Relaxed structures: CoZnSb

In CoZnSb, one Sb atom in 8 was replaced by P, Sn or Pb. All runs used one cell of 24 atoms, in which the atoms and the lattice relaxed.

CoZnSb (F-43m), relaxed in PBEsol (VASP):
{"group": "F-43m", "cell": {"a": 5.816}, "sites": [["Co", "4a", 0, 0, 0], ["Sb", "4c", 0.25, 0.25, 0.25], ["Zn", "4d", 0.25, 0.25, 0.75]]}

P substituting for Sb in CoZnSb (F-43m), 1 in 8, relaxed in r2SCAN (VASP):
{"group": "F-43m", "cell": {"a": 11.589}, "sites": [["Co", "16e", 0.1134, 0.1134, 0.1134], ["Co", "16e", 0.1252, 0.1252, 0.6252], ["P", "4a", 0, 0, 0], ["Sb", "4b", 0, 0, 0.5], ["Sb", "24g", 0.002, 0.25, 0.25], ["Zn", "4c", 0.25, 0.25, 0.25], ["Zn", "4d", 0.25, 0.25, 0.75], ["Zn", "24f", 0, 0, 0.251]]}

P substituting for Sb in CoZnSb (F-43m), 1 in 8, relaxed in PBEsol (VASP):
{"group": "F-43m", "cell": {"a": 11.532}, "sites": [["Co", "16e", 0.1137, 0.1137, 0.1137], ["Co", "16e", 0.1253, 0.1253, 0.6253], ["P", "4a", 0, 0, 0], ["Sb", "4b", 0, 0, 0.5], ["Sb", "24g", 0.0024, 0.25, 0.25], ["Zn", "4c", 0.25, 0.25, 0.25], ["Zn", "4d", 0.25, 0.25, 0.75], ["Zn", "24f", 0, 0, 0.2505]]}

Sn substituting for Sb in CoZnSb (F-43m), 1 in 8, relaxed in r2SCAN (VASP):
{"group": "F-43m", "cell": {"a": 11.697}, "sites": [["Co", "16e", 0.1247, 0.1247, 0.6247], ["Co", "16e", 0.1272, 0.1272, 0.1272], ["Sb", "4b", 0, 0, 0.5], ["Sb", "24g", 0.0013, 0.25, 0.75], ["Sn", "4a", 0, 0, 0], ["Zn", "4c", 0.25, 0.25, 0.25], ["Zn", "4d", 0.25, 0.25, 0.75], ["Zn", "24f", 0, 0, 0.2478]]}

Sn substituting for Sb in CoZnSb (F-43m), 1 in 8, relaxed in PBEsol (VASP):
{"group": "F-43m", "cell": {"a": 11.639}, "sites": [["Co", "16e", 0.1247, 0.1247, 0.6247], ["Co", "16e", 0.1271, 0.1271, 0.1271], ["Sb", "4b", 0, 0, 0.5], ["Sb", "24g", 0.0013, 0.25, 0.75], ["Sn", "4a", 0, 0, 0], ["Zn", "4c", 0.25, 0.25, 0.25], ["Zn", "4d", 0.25, 0.25, 0.75], ["Zn", "24f", 0, 0, 0.2478]]}

Pb substituting for Sb in CoZnSb (F-43m), 1 in 8, relaxed in r2SCAN (VASP):
{"group": "F-43m", "cell": {"a": 11.73}, "sites": [["Co", "16e", 0.1249, 0.1249, 0.6249], ["Co", "16e", 0.1291, 0.1291, 0.1291], ["Pb", "4a", 0, 0, 0], ["Sb", "4b", 0, 0, 0.5], ["Sb", "24g", 0.0018, 0.25, 0.75], ["Zn", "4c", 0.25, 0.25, 0.25], ["Zn", "4d", 0.25, 0.25, 0.75], ["Zn", "24f", 0, 0, 0.2505]]}

Pb substituting for Sb in CoZnSb (F-43m), 1 in 8, relaxed in PBEsol (VASP):
{"group": "F-43m", "cell": {"a": 11.669}, "sites": [["Co", "16e", 0.1249, 0.1249, 0.6249], ["Co", "16e", 0.129, 0.129, 0.129], ["Pb", "4a", 0, 0, 0], ["Sb", "4b", 0, 0, 0.5], ["Sb", "24g", 0.0018, 0.25, 0.75], ["Zn", "4c", 0.25, 0.25, 0.25], ["Zn", "4d", 0.25, 0.25, 0.75], ["Zn", "24f", 0, 0, 0.2505]]}
